Monoclinic Zn4Sn3GeO12 from first principles

This crystal was derived from ZnSiO3 (C2/c) by replacing Si by Ge, then replacing 75% of the Ge by Sn in an ordered pattern.

We optimised the atoms and lattice with plane-wave PBE in VASP, keeping the symmetry. For comparison we relaxed it with the machine-learned potential MACE-MPA-0.

Computing times, on virtual CPUs of a shared server
Method | k-points | One run
PBE (VASP) | 5×5×5 | 4.4 min on 8 CPUs
MACE-MPA-0 | n/a | under 1 s on 1 CPU
One run is the wall time to compute the 20-atom cell from scratch, at fixed geometry with those k-points, plus any analysis of its bands, orbitals and charges, which differs between methods.

A machine-learned potential finds that this structure, once disturbed, distorts and gains at least 27 meV per atom.

Property | PBE | MACE-MPA-0
Band gap (eV) | 1.54 | n/a
Formation energy (eV/atom) | −1.386 | −1.543
Volume per atom (Å³) | 16.52 | 17.23
Harmonic-mean electron mass (m_e) | 0.293 | n/a

In PBE the gap is direct; the valence edge is mainly O p.

At 0 K, MACE-MPA-0 finds it unstable, with imaginary vibration at the zone centre (down to 98i cm⁻¹).

The crystal is monoclinic (Cm). Its primitive cell in extended XYZ format, in Å:
20
Lattice="-2.9766 5.1663 -5.3626 -2.9766 5.1762 5.3726 5.9532 0 0" pbc="T T T"
O -1.431 6.831 0.162
O 1.431 6.831 0.162
O -1.493 3.706 -0.02
O 2.977 4.01 2.673
O 0 3.94 -2.742
O 0 6.186 -4.108
O -2.977 6.2 4.129
O 1.493 3.706 -0.02
O -2.977 6.235 -2.556
O 0 6.411 2.556
O 0 4.122 4
O 2.977 3.952 -4.053
Ge 0 7.371 1.042
Sn 0 2.975 -1.031
Sn -2.977 7.368 -0.921
Sn 2.977 2.969 1.002
Zn -1.502 5.099 -3.316
Zn -1.482 5.208 3.228
Zn 1.502 5.099 -3.316
Zn 1.482 5.208 3.228

Zn has 4 O at 1.98 to 2.02 Å; Sn has 4 O at 1.95 to 1.99 Å; Ge has 4 O at 1.76 to 1.79 Å.